Relaxed structures: Ta2NbN3

In Ta2NbN3, every Nb atom was replaced by Zr or W. Each began in the structure of Ta2NbN3, and the atoms and the lattice relaxed within its symmetry.

Ta2ZrN3 (P-62m), held on the lattice of Ta2NbN3, relaxed in PBE:
{"group": "P-62m", "cell": {"a": 5.231, "c": 2.916}, "sites": [["N", "3f", 0, 0.4063, 0], ["Ta", "2d", "1/3", "2/3", 0.5], ["Zr", "1a", 0, 0, 0]]}
